Relaxed structures: MoReS3Se

In strained MoReS3Se, one Se atom in 4 was replaced by P or Sb. All runs used one cell of 24 atoms, in which the atoms and the lattice normal to the strained plane relaxed.

MoReS3Se (P3m1), under -3% of biaxial strain in the (0001) plane, relaxed in PBE+D3(BJ) (VASP):
{"group": "P3m1", "cell": {"a": 3.041, "c": 12.622}, "sites": [["Mo", "1a", 0, 0, 0.2464], ["Re", "1c", "2/3", "1/3", 0.7624], ["S", "1a", 0, 0, 0.8871], ["S", "1c", "2/3", "1/3", 0.1192], ["S", "1c", "2/3", "1/3", 0.3737], ["Se", "1a", 0, 0, 0.6112]]}

P substituting for Se in MoReS3Se (P3m1), under -3% of biaxial strain in the (0001) plane, 1 in 4, relaxed in PBE+D3(BJ) (VASP):
{"group": "P3m1", "cell": {"a": 6.082, "c": 12.484}, "sites": [["Mo", "1c", "2/3", "1/3", 0.7528], ["Mo", "3d", 0.167, 0.334, 0.7527], ["P", "1c", "2/3", "1/3", 0.3704], ["Re", "1a", 0, 0, 0.2404], ["Re", "3d", 0.0176, 0.5088, 0.2415], ["S", "1a", 0, 0, 0.6246], ["S", "1a", 0, 0, 0.8811], ["S", "1c", "2/3", "1/3", 0.121], ["S", "3d", 0.1639, 0.3279, 0.1113], ["S", "3d", 0.5, 0.0001, 0.8814], ["S", "3d", 0.5003, 0.0007, 0.6238], ["Se", "3d", 0.1659, 0.3317, 0.3926]]}

Sb substituting for Se in MoReS3Se (P3m1), under -3% of biaxial strain in the (0001) plane, 1 in 4, relaxed in PBE+D3(BJ) (VASP):
{"group": "P3m1", "cell": {"a": 6.082, "c": 12.662}, "sites": [["Mo", "1c", "2/3", "1/3", 0.7542], ["Mo", "3d", 0.1666, 0.3332, 0.7547], ["Re", "1a", 0, 0, 0.2366], ["Re", "3d", 0.0158, 0.5079, 0.2345], ["S", "1a", 0, 0, 0.6273], ["S", "1a", 0, 0, 0.8813], ["S", "1c", "2/3", "1/3", 0.119], ["S", "3d", 0.0012, 0.5006, 0.6277], ["S", "3d", 0.1639, 0.3279, 0.1091], ["S", "3d", 0.5002, 0.0005, 0.8814], ["Sb", "1c", "2/3", "1/3", 0.4027], ["Se", "3d", 0.1658, 0.3317, 0.3856]]}
